Monoclinic Nb4Ru5Ni from first principles

The starting structure is a calculated one from the Alexandria database (agm006128569).

Method
Structure relaxed by r2SCAN in the program VASP. Relaxed separately: PBEsol (VASP) and the machine-learned potential PET-OMat-S.

Computing times, on virtual CPUs of a shared Intel Xeon server
Method | k-points | One run
r2SCAN (VASP) | 8×8×6 | 9 min on 16 CPUs
PBEsol (VASP) | 8×8×6 | 2 min on 12 CPUs
PET-OMat-S | n/a | under 1 s on 1 CPU
One run is the wall time to compute the 10-atom cell from scratch, at fixed geometry with those k-points, plus any analysis of its bands, orbitals and charges, which differs between methods.

The properties listed below are for a state with no moment on Ni. The density of states is a broadened average over interpolated bands, and can be 20% or more from the value at the Fermi level itself.

Structure
The crystal is monoclinic (C2/m). Its primitive cell in POSCAR format:
Nb4Ru5Ni
1.0
7.1506 -2.11 -0.0145
7.1506 2.11 -0.0145
-1.8269 0 5.0165
Ni Nb Ru
1 4 5
Direct
0 0 0
0.1957 0.1957 0.1308
0.8043 0.8043 0.8692
0.4178 0.4178 0.6564
0.5822 0.5822 0.3436
0 0 0.5
0.2033 0.2033 0.6213
0.7967 0.7967 0.3787
0.3851 0.3851 0.1352
0.6149 0.6149 0.8648

Properties
Property | r2SCAN | PBEsol | PET-OMat-S
Formation energy (eV/atom) | −0.264 | −0.210 | −0.186
Volume per atom (Å³) | 15.13 | 14.82 | 15.45
Bulk modulus (GPa) | n/a | n/a | 228
Density of states at E_F (states/eV per atom) | 0.64 | 0.70 | n/a

It has no band gap in r2SCAN, and the states at the Fermi level are mainly Ru d and Nb d.

Stability
At 0 K, PET-OMat-S finds no imaginary vibration in a supercell of 80 atoms.